Computed properties of Mg3Sn3S5Se (P3m1)

This crystal was derived from Mg3Pb3S5Se (P3m1; itself made from PbS by substitution) by replacing Pb by Sn.

The geometry is from PBEsol (VASP, 450 eV cutoff) under symmetry constraints. Single-point runs followed with the hybrid HSE06@PBE (GPAW). Values from the machine-learned potential PET-OMAD-S follow a separate relaxation.

Computing times, on virtual CPUs of a shared server
Method | k-points | One run
PBEsol (VASP) | 9×9×2 | not given
HSE06@PBE (GPAW) | 5×5×1 | 2.6 min on 4 CPUs
PET-OMAD-S | n/a | under 1 s on 1 CPU
One run is the wall time to compute the 12-atom cell from scratch, at fixed geometry with those k-points, plus any analysis of its bands, orbitals and charges, which differs between methods.

The HSE06@PBE k-mesh misses a band edge, which was reached by a step of 0.46 eV along the PBEsol bands. The formation energy's elemental references include the S8 molecule.

The crystal is trigonal (P3m1). Its primitive cell in fractional coordinates:
a, b, c = 3.888, 3.888, 19.429 Å; α, β, γ = 90°, 90°, 120°
Mg 0 0 0.9988
Mg 0.3333 0.6667 0.328
Mg 0.3333 0.6667 0.8498
S 0.3333 0.6667 0.0694
S 0 0 0.2545
S 0.6667 0.3333 0.3988
S 0.3333 0.6667 0.5812
S 0.6667 0.3333 0.9228
Se 0 0 0.7697
Sn 0.6667 0.3333 0.1628
Sn 0 0 0.4925
Sn 0.6667 0.3333 0.6717

Property | PBEsol | HSE06@PBE | PET-OMAD-S
Band gap (eV) | 0.05 | 0.38 | n/a
Formation energy (eV/atom) | −0.890 | n/a | −0.910
Volume per atom (Å³) | 21.20 | n/a | 21.02
Bulk modulus (GPa) | n/a | n/a | 64

At 0 K, PET-OMAD-S finds no imaginary vibration in a supercell of 48 atoms.